Computed properties of TlCu7O4 (C2/m)

TlCu7O4 was modelled from InCu7O4 (C2/m; itself made from Cu2O by substitution) by replacing In by Tl.

Method
The geometry is from PBEsol (our DFT code, 420 eV cutoff) under symmetry constraints. Single-point runs followed with the hybrid HSE06 (VASP). Values from the machine-learned potential MACE-MPA-0 and r2SCAN (our DFT code) follow a separate relaxation.

Computing times, on virtual CPUs of a shared Intel Xeon (Granite Rapids) server
Method | k-points | One run
PBEsol (our DFT code) | 6×6×3 | 2.1 min on 1 CPU
r2SCAN (our DFT code) | 6×6×3 | 97 s on 1 CPU
HSE06 (VASP) | 3×3×2 | not given
MACE-MPA-0 | n/a | under 1 s on 1 CPU
One run is the wall time to compute the 12-atom cell from scratch, at fixed geometry with those k-points, plus any analysis of its bands, orbitals and charges, which differs between methods.

Spin-orbit coupling is left out of the properties listed below, though the crystal holds Tl.

Structure
The crystal is monoclinic, C2/m (No. 12), with a = 6.175 Å, b = 5.953 Å, c = 9.432 Å, β = 102.1°. Its sites are O 4i (0.202, 0, 0.668), 4i (0.285, 0, 0.109); Cu 2c (0, 0, 1/2), 8j (0.298, 0.259, 0.215), 2b (0, 1/2, 0), 2a (0, 0, 0); Tl 2d (0, 1/2, 1/2).

Properties
Band gap (eV): PBEsol gives 0.48, HSE06 gives 1.58, r2SCAN gives 0.77
Formation energy (eV/atom): PBEsol gives −0.400, MACE-MPA-0 gives −0.506, r2SCAN gives −0.503
Volume per atom (Å³): PBEsol gives 14.12, MACE-MPA-0 gives 14.91, r2SCAN gives 14.42
Bulk modulus (GPa): PBEsol gives 87, MACE-MPA-0 gives 72
Harmonic-mean electron mass (m_e): PBEsol gives 0.162, r2SCAN gives 0.220
Harmonic-mean hole mass (m_e): PBEsol gives 0.36, r2SCAN gives 0.48
Shear modulus (GPa): PBEsol gives 7, MACE-MPA-0 gives 8

In PBEsol the gap is direct; the valence edge is mainly Cu d.

Stability
At 0 K, PBEsol finds no imaginary vibration at the zone centre.